Magnetic moments of Tm2Cr3Ir9As7 (P-6)

The starting structure is that of Pr2Cu9Mn3As7 (P-6), with Pr replaced by Tm, Mn replaced by Cr, and Cu replaced by Ir.

Method
VASP relaxed the atoms and the lattice in PBE, with PBE PAW potentials (Cr_pv, As, Tm_3, Ir), a 520 eV cutoff, Gaussian smearing of 0.1 eV and 3×3×7 k-points along the computed cell's own vectors. The spins are collinear and spin–orbit coupling is left out, so no moment has an orbital part. An atom's moment is the part within a sphere round it, so the atoms' moments needn't add up to the cell's. In a test, such moments on V to Ni lay typically 0.2 to 0.4 μB from measured ordered moments. In a test, a search of spin orders like the one below ended with antiparallel spins for three in four known antiferromagnets, and with parallel ones for seven in eight ferromagnets.

Computing times, on virtual CPUs of a shared Intel Xeon server
Method | k-points | Work | Runs | Total CPU time
PBE (VASP) | 3×3×7 | 1 cell of 21 atoms, relaxed | 5 | 2.3 h
A total includes any relaxation, mostly from another method's geometry, and further runs for band edges, spin states, other properties or references, whose cells and meshes can differ.

The 4f electrons of Tm are frozen in the core, as in Tm³⁺, so no computed moment includes theirs. By Hund's rules the free ion has 7 μB, from spin and orbit together, and a crystal's field can lower that. The PBE formation energy is against the pure elements, each relaxed by the same method, and has no fitted corrections. In a test on known compounds, such values lay typically 0.05 eV per atom from measured enthalpies, and over 0.18 in one case of ten. It doesn't show whether the crystal is stable against other compounds.

Results
Property | Method and value
Net spin moment of the 21-atom cell, without the 4f electrons of Tm | PBE gives 7.14 μB
Formation energy | PBE gives −0.387 eV/atom
Volume | PBE gives 16.18 Å³ per atom

In PBE the state given has parallel spins, and no gap or one of under 0.1 eV. Its spins started with sizes of 3 μB on Cr. The crystal was first relaxed from a start with parallel spins, and one other pattern of signs was then tried at that geometry. The first state is the one given. The other had antiparallel spins that don't cancel, with a net moment of 2.60 μB for this cell, and lay 31 meV per atom of Cr above it. An order that wasn't tried may lie lower. The relaxation kept the symmetry of the atoms and their starting spins. Any distortions of under 0.02 Å were then averaged out.

Structure
The crystal is hexagonal, P-6 (No. 174), with a = 10.013 Å, c = 3.914 Å. These and the sites are of the conventional cell, and the computed one has 21 atoms.

Element | Site | Position | Spin moment in PBE, without the 4f electrons of Tm (μB)
Cr | 3k | 0.0919, 0.5569, 1/2 | 2.78
As | 3j | 0.4512, 0.0829, 0 | −0.04
As | 3k | 0.2116, 0.2581, 1/2 | −0.03
As | 1c | 1/3, 2/3, 0 | −0.08
Tm | 1a | 0, 0, 0 | −0.11
Tm | 1f | 2/3, 1/3, 1/2 | −0.06
Ir | 3j | 0.4080, 0.3006, 0 | −0.10
Ir | 3j | 0.1740, 0.3920, 0 | −0.14
Ir | 3k | 0.2724, 0.0540, 1/2 | −0.11